Crystal record: KScHf2Se6 (Amm2)

This crystal was modelled from KYHf2S6 (Cm; itself made from BaTiO3 by substitution) by replacing S by Se, then replacing Y by Sc.

We optimised the atoms and lattice with plane-wave PBEsol in VASP, keeping the symmetry. For comparison we relaxed it with the machine-learned potential PET-OMat-S.

Computing times, on virtual CPUs of a shared server
Method | k-points | One run
PBEsol (VASP) | 7×7×3 | 5.9 min on 1 CPU
PET-OMat-S | n/a | under 1 s on 1 CPU
One run is the wall time to compute the 10-atom cell from scratch, at fixed geometry with those k-points, plus any analysis of its bands, orbitals and charges, which differs between methods.

A machine-learned potential finds that this structure, once disturbed, distorts and gains at least 122 meV per atom.

Orthorhombic, Amm2 (No. 38), with a = 10.203 Å, b = 7.267 Å, c = 7.479 Å
Se 8f (0.2807, 0.274, 0.299), 2a (0, 0, 0.492), 2b (1/2, 0, 0.503)
K 2a (0, 0, 0.990)
Sc 2b (1/2, 0, 0.841)
Hf 4c (0.2482, 0, 0.519)

K has 8 Se at 3.60 to 3.76 Å; Hf has 6 Se at 2.54 to 2.68 Å; Sc has 5 Se at 2.52 to 2.79 Å.

Band gap (eV): PBEsol gives 0.08
Formation energy (eV/atom): PBEsol gives −1.164, PET-OMat-S gives −1.180
Volume per atom (Å³): PBEsol gives 27.72, PET-OMat-S gives 28.92

At 0 K, PET-OMat-S finds it unstable, with imaginary vibration at the zone centre (down to 45i cm⁻¹).